Relaxed structures: BiVSe4

In BiVSe4, every V atom was replaced by Sb or Ta. Each began in the structure of BiVSe4, and the atoms and the lattice relaxed within its symmetry.

BiSbSe4 (Cmmm), held on the lattice of BiVSe4, relaxed in PBEsol:
{"group": "Cmmm", "cell": {"a": 8.735, "b": 8.847, "c": 4.003}, "sites": [["Bi", "2c", 0, 0.5, 0.5], ["Sb", "2a", 0, 0, 0], ["Se", "4h", 0.1923, 0, 0.5], ["Se", "4i", 0, 0.29, 0]]}
